In8Bi3P5 (I-4m2)

In8Bi3P5 was built from InP (F-43m) by replacing 37.5% of the P by Bi in an ordered pattern.

Method
We optimised the atoms and lattice with plane-wave r2SCAN in our DFT code, keeping the symmetry. For comparison we relaxed it with PBEsol (our DFT code).

Computing times, on virtual CPUs of a shared AMD EPYC server
Method | k-points | One run
r2SCAN (our DFT code) | 4×4×4 | 2.2 min on 1 CPU
PBEsol (our DFT code) | 4×4×4 | 62 s on 1 CPU
HSE06 (VASP) | 2×2×2 | not given
One run is the wall time to compute the 16-atom cell from scratch, at fixed geometry with those k-points, plus any analysis of its bands, orbitals and charges, which differs between methods.

In a related crystal, the mean lattice thermal conductivity at 300 K still moved with a new fit of force constants to other supercells, with denser k-meshes, and a denser mesh of phonons. The formation energy's elemental references include orthorhombic P. For the thermal conductivity, force constants were fitted to randomly displaced supercells, with k-meshes of their own, for the phonons' Boltzmann equation with three-phonon, four-phonon and isotope scattering. The crystal is perfect, ordered and at its 0 K volume, and conduction and scattering by electrons are left out. With r2SCAN or PBEsol, half of about 90 measured crystals came within a fifth and nine in ten within a factor of 2, not counting the softest and most anharmonic, for which no value is given. Where a gap was too narrow for Born charges, long-range dipole forces are left out, which in tests changed a value by up to about 10%. A random alloy can conduct several times less than an ordered one, and tens of times less if its masses differ widely. A learned potential lacks long-range dipole forces, and is typically 10 to 25% from DFT.

Structure
The crystal is tetragonal (I-4m2). Its primitive cell in extended XYZ format, in Å:
16
Lattice="0 6.2529 6.2067 6.2067 0 6.2067 6.2067 6.2529 0" pbc="T T T"
Bi 4.655 4.69 4.655
Bi 7.758 4.69 7.758
Bi 7.758 10.942 7.758
P 7.758 7.816 4.64
P 10.877 7.816 7.758
P 4.64 7.816 7.758
P 7.758 7.816 10.877
P 10.862 10.943 10.862
In 6.115 0.075 6.115
In 3.195 9.305 6.115
In 3.195 0.075 3.195
In 6.21 9.165 9.306
In 6.115 9.305 3.195
In 9.306 6.468 9.306
In 9.306 9.165 6.21
In 6.21 6.468 6.21

Properties
Property | Method and value
Formation energy (eV/atom) | r2SCAN gives −0.177, PBEsol gives −0.027
Volume per atom (Å³) | r2SCAN gives 30.11, PBEsol gives 29.66
Mean lattice thermal conductivity at 300 K (W/(m K)) | r2SCAN gives 5.07, PBEsol gives 3.45
Bulk modulus (GPa) | PBEsol gives 51

It has no band gap in r2SCAN.

Stability
At 0 K, r2SCAN finds no imaginary vibration at the zone centre. Its r2SCAN energy of mixing from InP and InBi in the F-43m structure is +89 meV/atom.